TlNa2CuO2 (I4mm)

This crystal was derived from KNa2CuO2 (I4mm) by replacing K by Tl.

How was it computed?
VASP relaxed the cell in PBEsol, with PBE PAW potentials (O, Na_pv, Cu, Tl_d), a 520 eV cutoff, Gaussian smearing of 0.02 eV. That geometry also served for the hybrid HSE06 (VASP) and r2SCAN (VASP). A copy was also relaxed with the machine-learned potential PET-MAD-S 1.6+D3(BJ).

Computing times, on virtual CPUs of a shared AMD EPYC server
Method | k-points | One run
PBEsol (VASP) | 6×6×6 | 71 s on 1 CPU
r2SCAN (VASP) | 6×6×6 | 4.7 min on 1 CPU
TASK (VASP) | 6×6×6 | 3.7 min on 1 CPU
r2SCANh (VASP) | 4×4×4 | 4 min on 12 CPUs
HSE06 (VASP) | 4×4×4 | 4 min on 12 CPUs
PET-MAD-S 1.6+D3(BJ) | n/a | under 1 s on 1 CPU
One run is the wall time to compute the 6-atom cell from scratch, at fixed geometry with those k-points, plus any analysis of its bands, orbitals and charges, which differs between methods.

A machine-learned potential finds that this structure, once disturbed, distorts and gains at least 12 meV per atom. The relaxed crystal lies within 0.1 Å of the higher symmetry I4/mmm. In a test of crystals so near a higher symmetry, about one in twenty had stopped over 1 meV per atom short of its minimum. Spin-orbit coupling is left out of the properties listed below, though the crystal holds Tl.

Where are the atoms?
The crystal is tetragonal (I4mm). Its primitive cell in fractional coordinates:
a, b, c = 4.151, 4.151, 6.32 Å; α, β, γ = 109.17°, 109.17°, 90°
O 0.7141 0.7141 0.4281
O 0.394 0.394 0.788
Na 0.8051 0.3051 0.6103
Na 0.3051 0.8051 0.6103
Tl 0.0579 0.0579 0.1158
Cu 0.5539 0.5539 0.1077

Na has 4 O at 2.30 to 2.31 Å.

What does the calculation predict?
Property | Method and value
Band gap (eV) | PBEsol gives 0.19, HSE06 gives 0.76, r2SCAN gives 0.37
Formation energy (eV/atom) | PBEsol gives −0.955
Volume per atom (Å³) | PBEsol gives 16.07, PET-MAD-S 1.6+D3(BJ) gives 15.62
Highest TO phonon at Γ (cm⁻¹) | PBEsol gives 621, PET-MAD-S 1.6+D3(BJ) gives 640

The PBEsol gap is so narrow that the bands may be crossed or inverted.

What is known of its stability?
At 0 K, PBEsol finds it unstable against strain.